Crystal record: Ba2Mg4InSn3 (P-4m2)

This crystal was modelled from Ba2Mg4GaSn3 (P-4m2) by replacing Ga by In.

r2SCAN: meta-GGA DFT (VASP), gave the structure
PBEsol: plane-wave DFT (VASP), relaxed for itself
PET-OMat-S: machine-learned potential, relaxed for itself

Computing times, on virtual CPUs of a shared Intel Xeon server
Method | k-points | One run
r2SCAN (VASP) | 7×7×3 | 4.3 min on 2 CPUs
PBEsol (VASP) | 7×7×3 | 5.5 min on 1 CPU
MGGAC (VASP) | 7×7×3 | 6.2 min on 1 CPU
PET-OMat-S | n/a | under 1 s on 1 CPU
One run is the wall time to compute the 10-atom cell from scratch, at fixed geometry with those k-points, plus any analysis of its bands, orbitals and charges, which differs between methods.

The density of states is a broadened average over interpolated bands, and can be 20% or more from the value at the Fermi level itself.

Tetragonal, P-4m2 (No. 115), with a = 4.864 Å, c = 12.322 Å
Mg 1a (0, 0, 0), 1b (1/2, 1/2, 0), 2g (1/2, 0, 0.3642)
In 1c (1/2, 1/2, 1/2)
Sn 1d (0, 0, 1/2), 2g (1/2, 0, 0.1345)
Ba 2g (0, 1/2, 0.2485)

At 0 K, PET-OMat-S finds it unstable against strain.

Method | Formation energy (eV/atom) | Volume per atom (Å³) | Density of states at E_F (states/eV per atom)
r2SCAN | −0.550 | 29.15 | 0.31
PBEsol | −0.501 | 28.31 | 0.33
PET-OMat-S | −0.465 | 29.83 | n/a

It has no band gap in r2SCAN.